Zr4Pt4SiGe3 (Pm)

This crystal was modelled from ZrPtSi (Pnma) by replacing 75% of the Si by Ge in an ordered pattern.

Method
Structure relaxed by r2SCAN in the program VASP. Relaxed separately: PBEsol (VASP) and the machine-learned potential PET-OMat-S.

Computing times, on virtual CPUs of a shared Intel Xeon server
Method | k-points | One run
r2SCAN (VASP) | 5×8×4 | not given
r2SCAN (GPAW) | 5×8×4 | 7.7 min on 8 CPUs
PBEsol (VASP) | 5×8×4 | not given
MGGAC (VASP) | 5×8×4 | not given
PET-OMat-S | n/a | under 1 s on 1 CPU
One run is the wall time to compute the 12-atom cell from scratch, at fixed geometry with those k-points, plus any analysis of its bands, orbitals and charges, which differs between methods.

The density of states is a broadened average over interpolated bands, and can be 20% or more from the value at the Fermi level itself. A review of the runs doubts the density of states, as the average over energy may be far from the value at the Fermi level itself, and can even change the other way.

Structure
The crystal is monoclinic (Pm). Its primitive cell in POSCAR format:
Zr4Pt4SiGe3
1.0
6.6839 0 0.0181
0 3.9659 0
0.0211 0 7.67
Ge Si Zr Pt
3 1 4 4
Direct
0.7564 0.25 0.3791
0.2442 0.75 0.6244
0.7431 0.75 0.8782
0.26 0.25 0.1184
0.526 0.25 0.6838
0.4726 0.75 0.3188
0.9753 0.75 0.1794
0.0271 0.25 0.819
0.6361 0.25 0.0658
0.3492 0.75 0.9463
0.8587 0.75 0.5627
0.1513 0.25 0.4242

Properties
Method | Formation energy (eV/atom) | Volume per atom (Å³) | Bulk modulus (GPa) | Density of states within 0.4 eV of E_F (states/eV per atom)
r2SCAN | −1.121 | 16.94 | n/a | 0.24
PBEsol | −1.110 | 16.61 | n/a | 0.28
PET-OMat-S | −1.041 | 17.18 | 168 | n/a

It has no band gap in r2SCAN, and the states at the Fermi level are mainly Zr d and Pt d.

Stability
At 0 K, PET-OMat-S finds no imaginary vibration in a supercell of 48 atoms. Its r2SCAN energy of mixing from ZrPtSi and ZrPtGe in the Pnma structure is −3 meV/atom.